Relaxed structures: La4SSe5

Films of La4SSe5 with (100) faces were cut to different thicknesses. Each has the bulk's composition, and bare surfaces. Indices refer to the conventional cell of the ordered crystal (Immm). The in-plane lattice was held at the bulk's, and all atoms relaxed.

The (100) surface of La4SSe5 (Immm), 4.3 Å film, relaxed in r2SCAN (VASP):
20
Lattice="17.8103 0 0 0 8.1158 0 0 0 15.1579" pbc="T T F"
Se 0 0 5.715
S 0 4.058 6.021
Se 6.092 2.045 6.547
Se 11.718 2.045 6.547
Se 6.092 6.071 6.547
Se 11.718 6.071 6.547
La 3.989 4.058 6.92
La 13.821 4.058 6.92
La 8.905 2.096 7.515
La 8.905 6.02 7.515
La 0 1.962 7.643
La 0 6.154 7.643
La 4.916 0 8.238
La 12.895 0 8.238
Se 2.813 2.013 8.611
Se 14.997 2.013 8.611
Se 2.813 6.103 8.611
Se 14.997 6.103 8.611
S 8.905 0 9.137
Se 8.905 4.058 9.443

The (100) surface of La4SSe5 (Immm), 4.3 Å film, relaxed in PBEsol (VASP):
20
Lattice="17.5394 0 0 0 8.0031 0 0 0 15.1579" pbc="T T F"
Se 0 0 5.796
S 0 4.002 6.1
Se 5.972 2.023 6.514
Se 11.567 2.023 6.514
Se 5.972 5.98 6.514
Se 11.567 5.98 6.514
La 3.873 4.002 6.909
La 13.667 4.002 6.909
La 8.77 2.071 7.427
La 8.77 5.932 7.427
La 0 1.93 7.731
La 0 6.073 7.731
La 4.897 0 8.249
La 12.642 0 8.249
Se 2.797 1.979 8.644
Se 14.742 1.979 8.644
Se 2.797 6.025 8.644
Se 14.742 6.025 8.644
S 8.77 0 9.058
Se 8.77 4.002 9.362

The (100) surface of La4SSe5 (Immm), 6.5 Å film, relaxed in r2SCAN (VASP):
30
Lattice="17.8103 0 0 0 8.1158 0 0 0 17.3158" pbc="T T F"
Se 6.056 2.007 6.329
Se 11.755 2.007 6.329
Se 6.056 6.109 6.329
Se 11.755 6.109 6.329
Se 0 0 6.613
La 8.905 2.011 6.649
S 0 4.058 6.638
La 3.881 4.058 6.603
La 13.93 4.058 6.603
La 8.905 6.105 6.649
La 5.305 0 8.658
S 8.905 0 8.658
La 12.505 0 8.658
La 0 2.05 8.658
Se 3.176 2.139 8.658
Se 14.634 2.139 8.658
Se 8.905 4.058 8.658
Se 3.176 5.977 8.658
Se 14.634 5.977 8.658
La 0 6.066 8.658
Se 0 0 10.703
La 8.905 2.011 10.667
S 0 4.058 10.677
La 3.881 4.058 10.713
La 13.93 4.058 10.713
La 8.905 6.105 10.667
Se 6.056 2.007 10.987
Se 11.755 2.007 10.987
Se 6.056 6.109 10.987
Se 11.755 6.109 10.987

The (100) surface of La4SSe5 (Immm), 6.5 Å film, relaxed in PBEsol (VASP):
30
Lattice="17.5394 0 0 0 8.0031 0 0 0 17.3158" pbc="T T F"
Se 5.937 1.995 6.379
Se 11.603 1.995 6.379
Se 5.937 6.008 6.379
Se 11.603 6.008 6.379
Se 0 0 6.629
S 0 4.002 6.639
La 3.762 4.002 6.624
La 13.778 4.002 6.624
La 8.77 1.978 6.67
La 8.77 6.025 6.67
La 5.258 0 8.658
S 8.77 0 8.658
La 12.282 0 8.658
La 0 2.024 8.658
Se 3.104 2.088 8.658
Se 14.436 2.088 8.658
Se 8.77 4.002 8.658
Se 3.104 5.916 8.658
Se 14.436 5.916 8.658
La 0 5.979 8.658
La 8.77 1.978 10.645
La 8.77 6.025 10.645
Se 0 0 10.687
S 0 4.002 10.676
La 3.762 4.002 10.691
La 13.778 4.002 10.691
Se 5.937 1.995 10.937
Se 11.603 1.995 10.937
Se 5.937 6.008 10.937
Se 11.603 6.008 10.937

The (100) surface of La4SSe5 (Immm), 8.6 Å film, relaxed in r2SCAN (VASP):
40
Lattice="17.8103 0 0 0 8.1158 0 0 0 19.4737" pbc="T T F"
Se 0 0 6.029
S 0 4.058 6.134
Se 6.142 1.996 6.407
Se 11.669 1.996 6.407
Se 6.142 6.12 6.407
Se 11.669 6.12 6.407
La 4.057 4.058 6.651
La 13.754 4.058 6.651
La 8.905 2.053 7.215
La 8.905 6.062 7.215
La 0 2.033 7.902
La 0 6.083 7.902
La 5.169 0 8.531
La 12.641 0 8.531
Se 3.012 2.155 8.596
Se 14.798 2.155 8.596
Se 3.012 5.961 8.596
Se 14.798 5.961 8.596
S 8.905 0 9.008
Se 8.905 4.058 9.185
Se 0 0 10.289
S 0 4.058 10.466
Se 5.893 1.903 10.878
Se 11.918 1.903 10.878
La 3.736 4.058 10.943
La 14.074 4.058 10.943
Se 5.893 6.213 10.878
Se 11.918 6.213 10.878
La 8.905 2.025 11.571
La 8.905 6.091 11.571
La 0 2.005 12.259
La 0 6.111 12.259
La 4.849 0 12.823
La 12.962 0 12.823
Se 2.764 2.062 13.066
Se 15.047 2.062 13.066
Se 2.764 6.054 13.066
Se 15.047 6.054 13.066
S 8.905 0 13.34
Se 8.905 4.058 13.445

The (100) surface of La4SSe5 (Immm), 8.6 Å film, relaxed in PBEsol (VASP):
40
Lattice="17.5394 0 0 0 8.0031 0 0 0 19.4737" pbc="T T F"
Se 0 0 6.08
S 0 4.002 6.152
Se 6.025 1.972 6.44
Se 11.514 1.972 6.44
Se 6.025 6.031 6.44
Se 11.514 6.031 6.44
La 3.947 4.002 6.673
La 13.593 4.002 6.673
La 8.77 2.024 7.231
La 8.77 5.979 7.231
La 0 2.016 7.945
La 0 5.987 7.945
La 5.099 0 8.547
La 12.441 0 8.547
Se 2.962 2.12 8.627
Se 14.578 2.12 8.627
Se 2.962 5.883 8.627
Se 14.578 5.883 8.627
S 8.77 0 9.025
Se 8.77 4.002 9.199
Se 0 0 10.275
S 0 4.002 10.449
Se 5.808 1.881 10.846
Se 11.731 1.881 10.846
Se 5.808 6.122 10.846
Se 11.731 6.122 10.846
La 3.671 4.002 10.927
La 13.869 4.002 10.927
La 8.77 1.986 11.529
La 8.77 6.018 11.529
La 0 1.978 12.243
La 0 6.025 12.243
La 4.823 0 12.801
La 12.716 0 12.801
Se 2.744 2.03 13.034
Se 14.795 2.03 13.034
Se 2.744 5.974 13.034
Se 14.795 5.974 13.034
S 8.77 0 13.321
Se 8.77 4.002 13.394
